Fe3PO4F3 (R3)

The starting structure is that of Sn3PO4F3 (R3), with Sn replaced by Fe.

VASP relaxed the atoms and the lattice in PBE+U, with PBE PAW potentials (O, F, P, Fe_pv), a 520 eV cutoff, Gaussian smearing of 0.05 eV, U = 5.3 eV on Fe d and 4×4×3 k-points along the computed cell's own vectors. r2SCAN was run once at that geometry, with no U, from the same starting spins. The spins are collinear and spin–orbit coupling is left out, so no moment has an orbital part. An atom's moment is the part within a sphere round it, so the atoms' moments needn't add up to the cell's. In a test, such moments on V to Ni lay typically 0.2 to 0.4 μB from measured ordered moments. In a test, a search of spin orders like the one below ended with antiparallel spins for three in four known antiferromagnets, and with parallel ones for seven in eight ferromagnets.

Computing times, on virtual CPUs of a shared Intel Xeon server
Method | k-points | Work | Runs | Total CPU time
PBE+U (VASP) | 4×4×3 | 1 cell of 22 atoms, relaxed | 22 | 45 h
r2SCAN (VASP) | 4×4×3 | 1 cell of 22 atoms, fixed geometry | 1 | 6 h
A total includes any relaxation, mostly from another method's geometry, and further runs for band edges, spin states, other properties or references, whose cells and meshes can differ.

A machine-learned potential finds that the relaxed structure, once disturbed, distorts and gains about 59 meV per atom or more. The atoms moved far, or the cell changed much in shape, as it relaxed. So its bonds may not be those of the starting structure. The PBE+U formation energy is against the pure elements, each relaxed by the same method but with no U on Fe. It includes the fitted corrections of Wang et al. (2021) that the Materials Project uses: −0.687 eV for each O, −0.462 eV for each F and −2.256 eV for each Fe. In a test on known compounds, such values lay typically 0.05 eV per atom from measured enthalpies, and over 0.18 in one case of ten. It doesn't show whether the crystal is stable against other compounds.

The crystal is trigonal (R3). Its 22-atom cell in POSCAR format:
Fe3PO4F3
1.0
6.3311 -3.6552 -1.3854
-6.3311 -3.6552 -1.3854
0 0 -8.3125
O F P Fe
8 6 2 6
Direct
0 0 0.7848
0.2221 0.1864 0.9496
0.9644 0.7779 0.5606
0.8136 0.0356 0.5428
0 0 0.2848
0.2221 0.1864 0.4496
0.9644 0.7779 0.0606
0.8136 0.0356 0.0428
0.5921 0.4937 0.9998
0.5063 0.0984 0.7467
0.9016 0.4079 0.7959
0.5921 0.4937 0.4998
0.5063 0.0984 0.2467
0.9016 0.4079 0.2959
0 0 0.476
0 0 0.976
0.3446 0.2224 0.6536
0.7776 0.1222 0.7648
0.8778 0.6554 0.8259
0.3446 0.2224 0.1536
0.7776 0.1222 0.2648
0.8778 0.6554 0.3259

Spin moments in μB, in the same order of atoms:
PBE+U: 0.02 −0.01 0.01 −0.01 −0.02 0.01 −0.01 0.01 0.00 0.00 0.00 0.00 0.00 0.00 0.00 0.00 3.76 −3.75 3.76 −3.76 3.75 −3.76
r2SCAN: 0.03 −0.02 0.02 −0.02 −0.03 0.02 −0.02 0.02 0.00 0.00 0.01 0.00 0.01 −0.01 0.00 0.00 3.65 −3.65 3.66 −3.65 3.65 −3.66

Net spin moment of the 22-atom cell: PBE+U gives 0.00 μB, r2SCAN gives 0.00 μB
Formation energy: PBE+U gives −2.274 eV/atom
Volume: PBE+U gives 17.49 Å³ per atom

In PBE+U the state given has antiparallel spins that cancel, and a gap at the computed k-points. Its spins started with sizes of 5 μB on Fe. The cell was doubled to hold this order. The crystal was first relaxed from a start with parallel spins, and two other patterns of signs were then tried at that geometry. The lower lay 16 meV per atom of Fe below the first state, so it was relaxed in its turn and is the one given. The first had parallel spins, with a net moment of 24.00 μB for this cell. An order that wasn't tried may lie lower. The relaxation kept the symmetry of the atoms and their starting spins. Any distortions of under 0.02 Å were then averaged out.